Computed properties of La4Sn3 (R-3)

La4Sn3 was modelled from La4In3 (R-3) by replacing In by Zn, then replacing Zn by Sn.

r2SCAN: meta-GGA DFT (our DFT code), gave the structure
HSE06: hybrid DFT (our DFT code), relaxed for itself
PBEsol: plane-wave DFT (our DFT code), relaxed for itself

Computing times, on virtual CPUs of a shared AMD EPYC server
Method | k-points | One run
r2SCAN (our DFT code) | 5×5×5 | 92 s on 2 CPUs
PBEsol (our DFT code) | 5×5×5 | 77 s on 1 CPU
SCAN+rVV10 (VASP) | 5×5×5 | not given
r2SCAN+SOC (our DFT code) | 5×5×5 | 94 s on 4 CPUs
HISS (our DFT code) | 5×5×5 | 60 s on 12 CPUs
HSE06 (our DFT code) | 5×5×5 | 86 s on 12 CPUs
One run is the wall time to compute the 14-atom cell from scratch, at fixed geometry with those k-points, plus any analysis of its bands, orbitals and charges, which differs between methods.

The cell's proportions changed by 29% as it relaxed. HSE06 tends to make a metal's bands too wide and its moments too large, so a GGA is often nearer to measurement. The density of states is a broadened average over interpolated bands, and can be 20% or more from the value at the Fermi level itself.

The crystal is trigonal (R-3). Its primitive cell in POSCAR format:
La4Sn3
1.0
7.0246 4.0556 2.7995
-7.0246 4.0556 2.7995
0 -8.1113 2.7995
Sn La
6 8
Direct
0.4507 0.0775 0.2218
0.5493 0.9225 0.7782
0.0775 0.2218 0.4507
0.9225 0.7782 0.5493
0.2218 0.4507 0.0775
0.7782 0.5493 0.9225
0 0 0
0.5 0.5 0.5
0.1887 0.6622 0.7967
0.8113 0.3378 0.2033
0.6622 0.7967 0.1887
0.3378 0.2033 0.8113
0.7967 0.1887 0.6622
0.2033 0.8113 0.3378

Property | Method and value
Formation energy (eV/atom) | r2SCAN gives −0.886, HSE06 gives −0.889, PBEsol gives −0.760
Volume per atom (Å³) | r2SCAN gives 34.18, HSE06 gives 33.86, PBEsol gives 31.83
Bulk modulus (GPa) | r2SCAN gives 29, PBEsol gives 47
Density of states within 0.4 eV of E_F (states/eV per atom) | r2SCAN gives 0.53, HSE06 gives 0.45, PBEsol gives 0.89
Shear modulus (GPa) | r2SCAN gives 24, PBEsol gives 20

It has no band gap in r2SCAN. It has none in HISS or HSE06 either.

At 0 K, PBEsol finds no imaginary vibration at the zone centre, though the hybrid HISS in our DFT code finds a vibration that is very soft or unstable.